Computed properties of NbMoS2Se2 (R3m)

This crystal was derived from WMoS2Se2 (R3m; itself made from WS2 by substitution) by replacing W by Nb.

The geometry is from PBE+D3(BJ) (VASP, 450 eV cutoff) under symmetry constraints.

Computing times, on virtual CPUs of a shared server
Method | k-points | One run
PBE+D3(BJ) (VASP) | 12×12×12 | 1.8 min on 2 CPUs
r2SCAN+rVV10 (VASP) | 12×12×12 | 5.7 min on 4 CPUs
One run is the wall time to compute the 6-atom cell from scratch, at fixed geometry with those k-points, plus any analysis of its bands, orbitals and charges, which differs between methods.

The density of states is a broadened average over interpolated bands, and can be 20% or more from the value at the Fermi level itself. The formation energy's elemental references include the S8 molecule.

data_NbMoS2Se2
_symmetry_space_group_name_H-M 'R3m'
_symmetry_Int_Tables_number 160
_cell_length_a 3.291
_cell_length_b 3.291
_cell_length_c 36.358
_cell_angle_alpha 90
_cell_angle_beta 90
_cell_angle_gamma 120
loop_
_atom_site_label
_atom_site_fract_x
_atom_site_fract_y
_atom_site_fract_z
S1 0 0 0.7133
S2 0 0 0.1223
Se1 0 0 0.6227
Se2 0 0 0.2097
Mo1 0 0 0.4967
Nb1 0 0 0.0041

Property | PBE+D3(BJ)
Formation energy (eV/atom) | −0.911
Volume per atom (Å³) | 18.94
Density of states at E_F (states/eV per atom) | 0.45

It has no band gap in PBE+D3(BJ), and the states at the Fermi level are mainly Nb d. The tight-binding model GFN1-xTB disagrees on the density of states at E_F, giving 0.78 states/eV per atom.